Crystal record: Ag3NbSe3Te (R3m)

This crystal was built from Cu3NbSe3Te (R3m) by replacing Cu by Ag.

How was it computed?
Structure relaxed by HSE06 in the program VASP. Also run on that structure: SCAN (GPAW) and TASK (VASP). Relaxed separately: r2SCAN (VASP).

Computing times, on virtual CPUs of a shared Intel Xeon server
Method | k-points | One run
HSE06 (VASP) | 3×3×3 | not given
r2SCAN (VASP) | 5×5×5 | not given
SCAN (GPAW) | 5×5×5 | 7.7 min on 6 CPUs
TASK (VASP) | 5×5×5 | not given
DD-RSH-CAM (VASP) | 3×3×3 | not given
HSE06+BSE (VASP) | 5×5×5 | not given
One run is the wall time to compute the 8-atom cell from scratch, at fixed geometry with those k-points, plus any analysis of its bands, orbitals and charges, which differs between methods. One run of DD-RSH-CAM (VASP) leaves out the run for its permittivity. Semilocal runs correct the energies, forces and stresses of HSE06 (VASP) for a coarse k-mesh, and a single run's time leaves them out. The time of a method with +BSE in its name includes its semilocal bands and screening, but not the run whose gap it borrows.

Spin-orbit coupling is left out of the properties listed below, though the crystal holds Te. Optical values are for the mean permittivity over polarisations, from direct transitions, broadened by 0.1 eV or more, and lack excitons, local fields and phonons. They have a k-mesh of their own (10×10×10), which can leave them a few per cent off. For HSE06 they come from its own bands, often on a coarser mesh. The onset of absorption is not the band gap. In tests on known crystals, it was typically 23% too low in PBEsol and 8% too low in r2SCAN, but 9% too high with the hybrid HSE06. In tests on transparent crystals, the index at 589 nm was typically 11% too high in PBEsol and 6% too high in r2SCAN, and 3 or 4% off with the hybrid HSE06. TASK is a meta-GGA for band gaps, whose exchange depends strongly on the kinetic energy density, with LDA correlation. The HSE06 k-mesh is coarse, which can put its gap about 0.05 eV off.

Where are the atoms?
The crystal is trigonal (R3m). Its primitive cell in fractional coordinates:
a, b, c = 6.322, 6.322, 6.322 Å; α, β, γ = 91.9°, 91.9°, 91.9°
Ag 0.1705 0.6656 0.1705
Ag 0.1705 0.1705 0.6656
Ag 0.6656 0.1705 0.1705
Se 0.9421 0.3807 0.9421
Se 0.9421 0.9421 0.3807
Se 0.3807 0.9421 0.9421
Nb 0.1662 0.1662 0.1662
Te 0.4217 0.4217 0.4217

What is known of its stability?
At 0 K, PBEsol in the program VASP finds no imaginary vibration at the zone centre.

What does the calculation predict?
Property | Method and value
Band gap (eV) | HSE06 gives 2.04, r2SCAN gives 1.43, SCAN gives 1.44, TASK gives 1.74
Formation energy (eV/atom) | HSE06 gives −0.513, r2SCAN gives −0.461
Volume per atom (Å³) | HSE06 gives 31.53, r2SCAN gives 30.44
Onset of strong absorption (10 per μm), in eV | HSE06 gives 2.76, r2SCAN gives 2.15, TASK gives 2.35
Reflectance at 589 nm (%) | HSE06 gives 20.7, r2SCAN gives 30.8, TASK gives 24.1
Refractive index at 589 nm | HSE06 gives 2.67, r2SCAN gives 3.45, TASK gives 2.93

In HSE06 the gap is indirect. mBJ in the program VASP has no result, as it failed a test of convergence. Excitons were added by the Bethe-Salpeter equation (HSE06+BSE, in VASP), on r2SCAN bands moved rigidly to the gap of HSE06. In tests, such excitons' binding energies lay 10 to 90% above those of published calculations. The ions are held still. In a polar crystal their screening weakens the real binding, at times severalfold if it is well under 1 eV. In HSE06+BSE, the lowest direct exciton's binding energy is 0.55 eV. The binding energy counts from the smallest direct gap, and that exciton is dark or weak.